TiNbRu3Ga (Amm2)

TiNbRu3Ga was modelled from TiNbRu3Al (Amm2; itself made from NbRu by substitution) by replacing Al by Ga.

The geometry is from r2SCAN (our DFT code, 500 eV cutoff) under symmetry constraints. Values from the hybrid HSE06 (our DFT code), PBEsol (our DFT code) and the machine-learned potential MACE-MPA-0 follow a separate relaxation.

Computing times, on virtual CPUs of a shared AMD EPYC server
Method | k-points | One run
r2SCAN (our DFT code) | 12×9×9 | 1.8 min on 1 CPU
PBEsol (our DFT code) | 12×9×9 | 74 s on 1 CPU
mTASK (VASP) | 12×9×9 | not given
HSE06 (our DFT code) | 10×7×7 | 51 s on 6 CPUs
HISS (our DFT code) | 10×7×7 | 57 s on 6 CPUs
MACE-MPA-0 | n/a | under 1 s on 1 CPU
One run is the wall time to compute the 6-atom cell from scratch, at fixed geometry with those k-points, plus any analysis of its bands, orbitals and charges, which differs between methods.

HSE06 tends to make a metal's bands too wide and its moments too large, so a GGA is often nearer to measurement. The density of states is a broadened average over interpolated bands, and can be 20% or more from the value at the Fermi level itself.

{"space_group": "Amm2 (No. 38)", "abc_angstrom": [3.118, 4.313, 12.995], "angles": [90, 90, 90], "sites": [["Ga", "2a", 0, 0, 0.6682], ["Ti", "2a", 0, 0, 0.3275], ["Nb", "2a", 0, 0, 0.004], ["Ru", "2b", 0.5, 0, 0.8346], ["Ru", "2b", 0.5, 0, 0.1679], ["Ru", "2b", 0.5, 0, 0.4978]]}

Formation energy (eV/atom): r2SCAN gives −0.615, HSE06 gives −0.783, PBEsol gives −0.539, MACE-MPA-0 gives −0.533
Volume per atom (Å³): r2SCAN gives 14.56, HSE06 gives 14.42, PBEsol gives 14.32, MACE-MPA-0 gives 14.80
Bulk modulus (GPa): PBEsol gives 243, MACE-MPA-0 gives 242
Density of states at E_F (states/eV per atom): r2SCAN gives 0.17, HSE06 gives 0.10, PBEsol gives 0.20
Shear modulus (GPa): PBEsol gives 112, MACE-MPA-0 gives 107
Debye temperature from elasticity (K): PBEsol gives 459, MACE-MPA-0 gives 452
Highest phonon at Γ (cm⁻¹): r2SCAN gives 284, HSE06 gives 298, PBEsol gives 281, MACE-MPA-0 gives 269

It has no band gap in r2SCAN. It has none in HSE06 or HISS either.

At 0 K, r2SCAN finds no imaginary vibration at the zone centre.